Relaxed structures: SnGeN2

In SnGeN2, every Ge atom was replaced by C, Ti, Zr or Hf. Each began in the structure of SnGeN2, and the atoms and the lattice relaxed within its symmetry.

SnHfN2 (Ima2), held on the lattice of SnGeN2, relaxed in PBEsol (VASP):
{"group": "Ima2", "cell": {"a": 5.627, "b": 7.692, "c": 5.089}, "sites": [["Hf", "4b", 0.25, 0.1364, 0.2542], ["N", "4a", 0, 0, 0.4331], ["N", "4b", 0.25, 0.116, 0.8666], ["Sn", "4b", 0.25, 0.631, 0.1962]]}
